Crystal record: Cu5Ag3 (Amm2)

Cu5Ag3 was modelled from Au (Cmcm) by replacing 37.5% of the Au by Ag in an ordered pattern, then replacing Au by Cu.

We optimised the atoms and lattice with plane-wave r2SCAN in our DFT code, keeping the symmetry. For comparison we relaxed it with the hybrid HSE06 (our DFT code), PBEsol (our DFT code) and the machine-learned potential MACE-MPA-0.

Computing times, on virtual CPUs of a shared AMD EPYC server
Method | k-points | One run
r2SCAN (our DFT code) | 8×8×8 | 2.2 min on 1 CPU
PBEsol (our DFT code) | 8×8×8 | 79 s on 1 CPU
M11-L (VASP) | 8×8×8 | not given
r2SCAN+rVV10+SOC (our DFT code) | 8×8×8 | 1.8 min on 4 CPUs
HSE06 (our DFT code) | 7×7×7 | 74 s on 8 CPUs
MACE-MPA-0 | n/a | under 1 s on 1 CPU
One run is the wall time to compute the 8-atom cell from scratch, at fixed geometry with those k-points, plus any analysis of its bands, orbitals and charges, which differs between methods.

HSE06 tends to make a metal's bands too wide and its moments too large, so a GGA is often nearer to measurement. The density of states is a broadened average over interpolated bands, and can be 20% or more from the value at the Fermi level itself.

{"space_group": "Amm2 (No. 38)", "abc_angstrom": [4.356, 5.476, 9.216], "angles": [90, 90, 90], "sites": [["Ag", "2a", 0, 0, 0.0903], ["Ag", "2a", 0, 0, 0.5874], ["Cu", "4d", 0, 0.2653, 0.336], ["Ag", "2b", 0.5, 0, 0.4056], ["Cu", "2b", 0.5, 0, 0.909], ["Cu", "4e", 0.5, 0.256, 0.1679]]}

Property | r2SCAN | HSE06 | PBEsol | MACE-MPA-0
Formation energy (eV/atom) | 0.131 | 0.086 | 0.113 | 0.107
Volume per atom (Å³) | 13.74 | 14.30 | 13.44 | 14.39
Bulk modulus (GPa) | n/a | n/a | 142 | 108
Density of states at E_F (states/eV per atom) | 0.31 | 0.25 | 0.33 | n/a
Highest phonon at Γ (cm⁻¹) | 221 | 204 | 229 | 205

It has no band gap in r2SCAN. It has none in HSE06 either.

At 0 K, r2SCAN finds no imaginary vibration at the zone centre. In r2SCAN it is unstable against its elements.